Relaxed structures: CoFe

The crystal structure of CoFe was changed from C2/m to CuPt type or CsCl type. The composition was held, and the atoms and the lattice relaxed within each structure's symmetry.

CoFe (C2/m), spin-polarized, relaxed in PBEsol (GPAW):
{"group": "C2/m", "cell": {"a": 8.829, "b": 2.436, "c": 4.221, "beta": 118.4}, "sites": [["Co", "4i", 0.1239, 0, 0.7917], ["Fe", "4i", 0.1261, 0.5, 0.2931]]}

CoFe (R-3m), spin-polarized, relaxed in PBEsol (GPAW):
{"group": "R-3m", "cell": {"a": 2.49, "c": 12.15}, "sites": [["Co", "3b", 0, 0, 0.5], ["Fe", "3a", 0, 0, 0]]}

CoFe (Pm-3m), spin-polarized, relaxed in PBEsol (GPAW):
{"group": "Pm-3m", "cell": {"a": 2.811}, "sites": [["Co", "1b", 0.5, 0.5, 0.5], ["Fe", "1a", 0, 0, 0]]}
